Relaxed structures: Si3Sb4

The amount of Ga in Si3Sb4 was varied, by putting it in place of one Si atom in cells of 28 and 14 atoms. In each cell the atoms and the lattice relaxed.

Ga substituting for Si in Si3Sb4 (I-43d), 8.33% Ga, relaxed in PBE (VASP):
{"group": "P-4", "cell": {"a": 9.198, "c": 9.218}, "sites": [["Ga", "1d", 0.5, 0.5, 0.5], ["Sb", "4h", 0.0114, 0.2335, 0.3606], ["Sb", "4h", 0.0162, 0.2655, 0.8952], ["Sb", "4h", 0.2253, 0.5152, 0.617], ["Sb", "4h", 0.2679, 0.5143, 0.1454], ["Si", "1a", 0, 0, 0], ["Si", "2g", 0, 0.5, 0.2517], ["Si", "4h", 0.1158, 0.2519, 0.6273], ["Si", "4h", 0.2484, 0.6238, 0.8802]]}

Ga substituting for Si in Si3Sb4 (I-43d), 16.7% Ga, relaxed in PBE (VASP):
{"group": "I-4", "cell": {"a": 9.34, "c": 8.854}, "sites": [["Ga", "2c", 0, 0.5, 0.25], ["Sb", "8g", 0.0062, 0.2692, 0.9009], ["Sb", "8g", 0.0126, 0.2248, 0.3515], ["Si", "2a", 0, 0, 0], ["Si", "8g", 0.1174, 0.2461, 0.6265]]}
